Relaxed structures: LiScPdSn

In LiScPdSn, one Sn atom in 8 was replaced by Ga, Tl or Pb. All runs used one cell of 32 atoms, in which the atoms and the lattice relaxed.

LiScPdSn (F-43m), relaxed in r2SCAN-L (VASP):
{"group": "F-43m", "cell": {"a": 6.506}, "sites": [["Li", "4a", 0, 0, 0], ["Pd", "4b", 0, 0, 0.5], ["Sc", "4d", 0.25, 0.25, 0.75], ["Sn", "4c", 0.25, 0.25, 0.25]]}

Ga substituting for Sn in LiScPdSn (F-43m), 1 in 8, relaxed in r2SCAN (our DFT code):
{"group": "F-43m", "cell": {"a": 12.945}, "sites": [["Ga", "4a", 0, 0, 0], ["Li", "16e", 0.121, 0.121, 0.121], ["Li", "16e", 0.1243, 0.1243, 0.6243], ["Pd", "16e", 0.1227, 0.1227, 0.8773], ["Pd", "16e", 0.125, 0.125, 0.375], ["Sc", "4c", 0.25, 0.25, 0.25], ["Sc", "4d", 0.25, 0.25, 0.75], ["Sc", "24f", 0, 0, 0.2477], ["Sn", "4b", 0, 0, 0.5], ["Sn", "24g", 0.0001, 0.25, 0.75]]}

Ga substituting for Sn in LiScPdSn (F-43m), 1 in 8, relaxed in PBEsol (our DFT code):
{"group": "F-43m", "cell": {"a": 12.845}, "sites": [["Ga", "4a", 0, 0, 0], ["Li", "16e", 0.1211, 0.1211, 0.1211], ["Li", "16e", 0.1243, 0.1243, 0.6243], ["Pd", "16e", 0.1228, 0.1228, 0.8772], ["Pd", "16e", 0.125, 0.125, 0.375], ["Sc", "4c", 0.25, 0.25, 0.25], ["Sc", "4d", 0.25, 0.25, 0.75], ["Sc", "24f", 0, 0, 0.2479], ["Sn", "4b", 0, 0, 0.5], ["Sn", "24g", 0.0001, 0.25, 0.75]]}

Tl substituting for Sn in LiScPdSn (F-43m), 1 in 8, relaxed in r2SCAN (our DFT code):
{"group": "F-43m", "cell": {"a": 13.007}, "sites": [["Li", "16e", 0.1241, 0.1241, 0.1241], ["Li", "16e", 0.1253, 0.1253, 0.6253], ["Pd", "16e", 0.1251, 0.1251, 0.3749], ["Pd", "16e", 0.1275, 0.1275, 0.8725], ["Sc", "4c", 0.25, 0.25, 0.25], ["Sc", "4d", 0.25, 0.25, 0.75], ["Sc", "24f", 0, 0, 0.2492], ["Sn", "4b", 0, 0, 0.5], ["Sn", "24g", 0.0003, 0.25, 0.25], ["Tl", "4a", 0, 0, 0]]}

Tl substituting for Sn in LiScPdSn (F-43m), 1 in 8, relaxed in PBEsol (our DFT code):
{"group": "F-43m", "cell": {"a": 12.906}, "sites": [["Li", "16e", 0.1242, 0.1242, 0.1242], ["Li", "16e", 0.1254, 0.1254, 0.6254], ["Pd", "16e", 0.1251, 0.1251, 0.3749], ["Pd", "16e", 0.1274, 0.1274, 0.8726], ["Sc", "4c", 0.25, 0.25, 0.25], ["Sc", "4d", 0.25, 0.25, 0.75], ["Sc", "24f", 0, 0, 0.2493], ["Sn", "4b", 0, 0, 0.5], ["Sn", "24g", 0.0003, 0.25, 0.25], ["Tl", "4a", 0, 0, 0]]}

Pb substituting for Sn in LiScPdSn (F-43m), 1 in 8, relaxed in r2SCAN (our DFT code):
{"group": "F-43m", "cell": {"a": 13.012}, "sites": [["Li", "16e", 0.1255, 0.1255, 0.6255], ["Li", "16e", 0.1257, 0.1257, 0.1257], ["Pb", "4a", 0, 0, 0], ["Pd", "16e", 0.125, 0.125, 0.375], ["Pd", "16e", 0.1274, 0.1274, 0.8726], ["Sc", "4c", 0.25, 0.25, 0.25], ["Sc", "4d", 0.25, 0.25, 0.75], ["Sc", "24f", 0, 0, 0.2506], ["Sn", "4b", 0, 0, 0.5], ["Sn", "24g", 0.0004, 0.25, 0.25]]}

Pb substituting for Sn in LiScPdSn (F-43m), 1 in 8, relaxed in PBEsol (our DFT code):
{"group": "F-43m", "cell": {"a": 12.911}, "sites": [["Li", "16e", 0.1255, 0.1255, 0.6255], ["Li", "16e", 0.1257, 0.1257, 0.1257], ["Pb", "4a", 0, 0, 0], ["Pd", "16e", 0.125, 0.125, 0.375], ["Pd", "16e", 0.1272, 0.1272, 0.8728], ["Sc", "4c", 0.25, 0.25, 0.25], ["Sc", "4d", 0.25, 0.25, 0.75], ["Sc", "24f", 0, 0, 0.2506], ["Sn", "4b", 0, 0, 0.5], ["Sn", "24g", 0.0003, 0.25, 0.25]]}
